Relaxed structures: Sc14HfTi

One point defect at a time was put into Sc14HfTi: Sc vacancy (site 7 of 7); Ti interstitial; C interstitial. The perfect cell has 32 atoms. Its lattice was held, and the atoms relaxed.

Sc14HfTi (Amm2), relaxed in r2SCAN:
{"group": "Amm2", "cell": {"a": 10.262, "b": 6.561, "c": 11.444}, "sites": [["Hf", "2b", 0.5, 0, 0.997], ["Sc", "2a", 0, 0, 0.499], ["Sc", "2a", 0, 0, 0.9993], ["Sc", "4c", 0.2511, 0, 0.8348], ["Sc", "4c", 0.257, 0, 0.3361], ["Sc", "4d", 0, 0.2494, 0.2493], ["Sc", "4e", 0.5, 0.2474, 0.7489], ["Sc", "8f", 0.2605, 0.2485, 0.5816], ["Ti", "2b", 0.5, 0, 0.4997]]}

Sc14HfTi (Amm2), relaxed in PBEsol:
{"group": "Amm2", "cell": {"a": 10.054, "b": 6.471, "c": 11.271}, "sites": [["Hf", "2b", 0.5, 0, 0.9975], ["Sc", "2a", 0, 0, 0.4993], ["Sc", "2a", 0, 0, 0.9995], ["Sc", "4c", 0.2514, 0, 0.8346], ["Sc", "4c", 0.2562, 0, 0.336], ["Sc", "4d", 0, 0.2495, 0.2495], ["Sc", "4e", 0.5, 0.2477, 0.7489], ["Sc", "8f", 0.2589, 0.2484, 0.5813], ["Ti", "2b", 0.5, 0, 0.5]]}

A neutral Sc vacancy (site 7 of 7) in Sc14HfTi (Amm2), 32-atom cell, relaxed in r2SCAN:
31
Lattice="0 -6.5614 0 10.2623 0 0 0 0 11.4438" pbc="T T T"
Sc 0.004 -3.279 0.03
Ti 5.091 -3.313 0.028
Hf 5.109 -6.52 0.07
Sc 2.522 -0.039 1.829
Sc 7.645 -6.56 1.907
Sc 7.56 -3.321 1.873
Sc 2.603 -3.239 1.918
Sc 10.179 -4.936 2.84
Sc 10.21 -1.646 2.834
Sc 5.137 -1.635 2.87
Sc 5.038 -4.99 3.02
Sc 2.744 -1.452 4.71
Sc 7.597 -4.94 4.797
Sc 7.619 -1.674 4.807
Sc 0.113 -3.309 5.661
Hf 5.152 -3.3 5.741
Sc 10.226 -0.037 5.708
Ti 5.292 -0.043 5.759
Sc 2.659 -6.517 7.581
Sc 7.707 -3.279 7.586
Sc 2.611 -3.238 7.621
Sc 7.664 -0.007 7.633
Sc 0.049 -1.64 8.539
Sc 0.031 -4.915 8.585
Sc 5.144 -4.896 8.648
Sc 5.128 -1.651 8.564
Sc 2.643 -4.902 10.522
Sc 7.6 -4.907 10.52
Sc 7.547 -1.668 10.525
Sc 2.687 -1.635 10.49
Sc 10.229 -0.001 11.441

A neutral Sc vacancy (site 7 of 7) in Sc14HfTi (Amm2), 32-atom cell, relaxed in PBEsol:
31
Lattice="0 -6.471 0 10.0537 0 0 0 0 11.2714" pbc="T T T"
Sc 10.03 -6.468 0.001
Ti 4.996 -3.265 0.021
Sc 10.052 -3.234 0.022
Hf 5.008 -6.435 0.058
Sc 2.484 -0.039 1.816
Sc 7.492 -6.461 1.88
Sc 7.429 -3.275 1.85
Sc 2.546 -3.194 1.874
Sc 10.002 -4.862 2.809
Sc 5.043 -1.617 2.829
Sc 10.003 -1.623 2.793
Sc 4.921 -4.912 2.965
Sc 2.665 -1.474 4.649
Sc 7.446 -4.872 4.728
Sc 7.477 -1.644 4.74
Sc 0.095 -3.252 5.588
Sc 10.039 -0.022 5.622
Hf 5.036 -3.252 5.656
Ti 5.154 -0.054 5.672
Sc 2.597 -6.425 7.455
Sc 2.55 -3.199 7.501
Sc 7.545 -3.235 7.48
Sc 7.509 -0.008 7.508
Sc 0.037 -1.613 8.412
Sc 5.026 -1.627 8.442
Sc 0.021 -4.847 8.454
Sc 5.041 -4.833 8.505
Sc 2.609 -1.615 10.337
Sc 2.581 -4.836 10.36
Sc 7.457 -4.841 10.36
Sc 7.42 -1.641 10.369

A neutral Ti interstitial in Sc14HfTi (Amm2), 32-atom cell, relaxed in r2SCAN:
33
Lattice="0 -6.5614 0 10.2623 0 0 0 0 11.4438" pbc="T T T"
Ti 5.206 -4.837 0.919
Sc 2.778 -6.55 1.805
Sc 7.635 -6.55 1.805
Sc 2.759 -3.274 1.811
Sc 7.653 -3.274 1.811
Sc 5.206 -1.679 2.713
Sc 0.075 -4.923 2.794
Sc 0.075 -1.628 2.809
Sc 5.206 -4.958 3.392
Sc 2.853 -1.623 4.725
Sc 7.559 -1.623 4.725
Sc 2.627 -4.924 4.792
Sc 7.785 -4.924 4.792
Sc 0.075 -3.26 5.65
Sc 0.075 -0.007 5.68
Ti 5.206 -6.478 5.772
Hf 5.206 -3.375 5.819
Sc 2.713 -6.553 7.559
Sc 7.699 -6.553 7.559
Sc 2.619 -3.286 7.567
Sc 7.793 -3.286 7.567
Sc 5.206 -1.676 8.44
Sc 0.075 -4.929 8.541
Sc 0.075 -1.628 8.523
Sc 5.206 -4.9 8.561
Sc 2.599 -1.662 10.381
Sc 7.813 -1.662 10.381
Sc 2.777 -4.918 10.471
Sc 7.635 -4.918 10.471
Ti 5.206 -2.951 11.111
Hf 5.206 -0.347 11.089
Sc 0.075 -3.291 11.403
Sc 0.075 -0.008 11.414

A neutral Ti interstitial in Sc14HfTi (Amm2), 32-atom cell, relaxed in PBEsol:
33
Lattice="0 -6.471 0 10.0537 0 0 0 0 11.2714" pbc="T T T"
Ti 5.1 -4.756 0.915
Sc 2.709 -6.455 1.775
Sc 7.492 -6.455 1.775
Sc 2.687 -3.237 1.78
Sc 7.513 -3.237 1.78
Sc 5.1 -1.661 2.673
Sc 0.073 -4.857 2.751
Sc 0.073 -1.606 2.77
Sc 5.1 -4.893 3.347
Sc 2.567 -4.856 4.722
Sc 7.634 -4.856 4.722
Sc 2.773 -1.601 4.659
Sc 7.428 -1.601 4.659
Sc 0.073 -3.21 5.565
Sc 0.073 -0.013 5.588
Ti 5.1 -6.387 5.696
Hf 5.1 -3.328 5.728
Sc 2.642 -6.462 7.446
Sc 7.559 -6.462 7.446
Sc 2.573 -3.243 7.457
Sc 7.628 -3.243 7.457
Sc 5.1 -1.648 8.309
Sc 0.073 -4.861 8.403
Sc 5.1 -4.837 8.428
Sc 0.073 -1.608 8.384
Sc 2.543 -1.64 10.231
Sc 7.658 -1.64 10.231
Sc 2.698 -4.849 10.319
Sc 7.503 -4.849 10.319
Ti 5.1 -2.912 10.934
Hf 5.1 -0.331 10.918
Sc 0.073 -3.246 11.227
Sc 0.073 -0.008 11.234

A neutral C interstitial in Sc14HfTi (Amm2), 32-atom cell, relaxed in r2SCAN:
33
Lattice="0 -6.5614 0 10.2623 0 0 0 0 11.4438" pbc="T T T"
Hf 5.109 -6.527 0.021
Ti 5.147 -3.144 0.035
C 6.266 -1.651 0.903
Sc 7.601 -3.221 1.828
Sc 7.6 -0.022 1.823
Sc 2.517 -6.511 1.87
Sc 2.549 -3.237 1.86
Sc 0.001 -4.878 2.836
Sc 5.024 -4.893 2.896
Sc 5.101 -1.588 2.854
Sc 10.23 -1.596 2.854
Sc 2.61 -4.877 4.767
Sc 7.547 -4.89 4.752
Sc 2.626 -1.579 4.761
Sc 7.555 -1.584 4.806
Ti 5.095 -6.5 5.69
Sc 10.217 -6.51 5.707
Hf 5.096 -3.245 5.726
Sc 10.211 -3.234 5.692
Sc 2.602 -6.499 7.573
Sc 7.591 -6.495 7.569
Sc 2.536 -3.227 7.579
Sc 7.655 -3.241 7.588
Sc 5.074 -1.591 8.526
Sc 10.23 -4.873 8.556
Sc 5.102 -4.843 8.572
Sc 0.007 -1.58 8.556
Sc 7.596 -4.87 10.436
Sc 2.625 -4.848 10.486
Sc 2.617 -1.585 10.466
Sc 7.6 -1.6 10.494
Sc 10.251 -6.5 11.422
Sc 0.005 -3.23 11.415

A neutral C interstitial in Sc14HfTi (Amm2), 32-atom cell, relaxed in PBEsol:
33
Lattice="0 -6.471 0 10.0537 0 0 0 0 11.2714" pbc="T T T"
Hf 4.989 -6.426 0.012
Ti 5.023 -3.109 0.021
C 6.142 -1.627 0.893
Sc 2.47 -6.417 1.841
Sc 2.499 -3.196 1.83
Sc 7.458 -3.179 1.808
Sc 7.458 -0.02 1.806
Sc 0 -4.811 2.8
Sc 4.945 -4.824 2.845
Sc 4.985 -1.566 2.819
Sc 10.04 -1.574 2.809
Sc 2.553 -4.812 4.696
Sc 7.414 -4.822 4.689
Sc 2.551 -1.557 4.702
Sc 7.421 -1.562 4.73
Ti 4.992 -6.413 5.604
Sc 10.014 -6.42 5.617
Hf 4.992 -3.199 5.634
Sc 10.01 -3.19 5.606
Sc 2.54 -6.409 7.461
Sc 7.446 -6.406 7.456
Sc 2.491 -3.183 7.471
Sc 7.494 -3.194 7.474
Sc 4.993 -4.778 8.442
Sc 10.015 -4.804 8.427
Sc 0 -1.559 8.419
Sc 4.981 -1.567 8.4
Sc 2.539 -4.78 10.321
Sc 7.442 -4.8 10.29
Sc 2.545 -1.564 10.308
Sc 7.457 -1.578 10.329
Sc 10.04 -6.409 11.245
Sc -0.001 -3.19 11.241
